Relaxed structures: AlRu

A uniaxial stress strained AlRu along [111]. Positive strain is tensile. The atoms and the rest of the lattice relaxed, so that the only stress is the imposed one.

AlRu (Pm-3m), -1% uniaxial strain along [111], relaxed in PBEsol (VASP):
{"group": "R-3m", "cell": {"a": 4.219, "c": 5.103}, "sites": [["Al", "3a", 0, 0, 0], ["Ru", "3b", 0, 0, 0.5]]}

AlRu (Pm-3m), -1% uniaxial strain along [111], relaxed in LDA (SIESTA):
{"group": "R-3m", "cell": {"a": 4.191, "c": 5.069}, "sites": [["Al", "3a", 0, 0, 0], ["Ru", "3b", 0, 0, 0.5]]}

AlRu (Pm-3m), -2% uniaxial strain along [111], relaxed in PBEsol (VASP):
{"group": "R-3m", "cell": {"a": 4.229, "c": 5.052}, "sites": [["Al", "3a", 0, 0, 0], ["Ru", "3b", 0, 0, 0.5]]}

AlRu (Pm-3m), -2% uniaxial strain along [111], relaxed in LDA (SIESTA):
{"group": "R-3m", "cell": {"a": 4.201, "c": 5.017}, "sites": [["Al", "3a", 0, 0, 0], ["Ru", "3b", 0, 0, 0.5]]}

AlRu (Pm-3m), -3% uniaxial strain along [111], relaxed in PBEsol (VASP):
{"group": "R-3m", "cell": {"a": 4.239, "c": 5.0}, "sites": [["Al", "3a", 0, 0, 0], ["Ru", "3b", 0, 0, 0.5]]}

AlRu (Pm-3m), -3% uniaxial strain along [111], relaxed in PBE (GPAW):
{"group": "R-3m", "cell": {"a": 4.284, "c": 5.053}, "sites": [["Al", "3a", 0, 0, 0], ["Ru", "3b", 0, 0, 0.5]]}

AlRu (Pm-3m), -3% uniaxial strain along [111], relaxed in LDA (SIESTA):
{"group": "R-3m", "cell": {"a": 4.212, "c": 4.966}, "sites": [["Al", "3a", 0, 0, 0], ["Ru", "3b", 0, 0, 0.5]]}

AlRu (Pm-3m), -3% uniaxial strain along [111], other dimensions held, relaxed in PBEsol (VASP):
{"group": "R-3m", "cell": {"a": 4.209, "c": 5.0}, "sites": [["Al", "3a", 0, 0, 0], ["Ru", "3b", 0, 0, 0.5]]}

AlRu (Pm-3m), -3% uniaxial strain along [111], other dimensions held, relaxed in LDA (SIESTA):
{"group": "R-3m", "cell": {"a": 4.18, "c": 4.966}, "sites": [["Al", "3a", 0, 0, 0], ["Ru", "3b", 0, 0, 0.5]]}
